Crystal record: TaVW2O11 (R3m)

This crystal was modelled from TaNbMo2O11 (R3m; itself made from Ta2Mo2O11 by substitution) by replacing Nb by V, then replacing Mo by W.

How was it computed?
Structure relaxed by PBE+D3(BJ) in the program VASP. Also run on that structure: the hybrid HSE06 (VASP). Relaxed separately: the machine-learned potential PET-MAD-S 1.6+D3(BJ).

Computing times, on virtual CPUs of a shared server
Method | k-points | One run
PBE+D3(BJ) (VASP) | 5×5×5 | 3.5 min on 4 CPUs
r2SCAN+rVV10 (VASP) | 5×5×5 | 16 min on 2 CPUs
HSE06 (VASP) | 3×3×3 | 16 min on 8 CPUs
PET-MAD-S 1.6+D3(BJ) | n/a | 1 s on 1 CPU
One run is the wall time to compute the 15-atom cell from scratch, at fixed geometry with those k-points, plus any analysis of its bands, orbitals and charges, which differs between methods.

Spin-orbit coupling is left out of the properties listed below, though the crystal holds W.

Where are the atoms?
Trigonal, R3m (No. 160, hexagonal axes), with a = 5.567 Å, c = 25.162 Å
O 9b (0.0150, 0.5075, 0.2445), 9b (0.1762, 0.3525, 0.0877), 3a (0, 0, 0.1817), 3a (0, 0, 0.8158), 9b (0.0130, 0.5065, 0.0023)
V 3a (0, 0, 0.3720)
W 3a (0, 0, 0.1119), 3a (0, 0, 0.8850)
Ta 3a (0, 0, 0.6303)

What is known of its stability?
At 0 K, PET-MAD-S 1.6+D3(BJ) finds it unstable, with imaginary vibration at the zone centre (down to 97i cm⁻¹).

What does the calculation predict?
Property | Method and value
Band gap (eV) | PBE+D3(BJ) gives 1.35, HSE06 gives 2.47
Formation energy (eV/atom) | PBE+D3(BJ) gives −2.253
Volume per atom (Å³) | PBE+D3(BJ) gives 15.01, PET-MAD-S 1.6+D3(BJ) gives 14.53
Harmonic-mean electron mass (m_e) | PBE+D3(BJ) gives 0.840

In PBE+D3(BJ) the gap is direct; the valence edge is mainly O p; the conduction edge is mainly V d.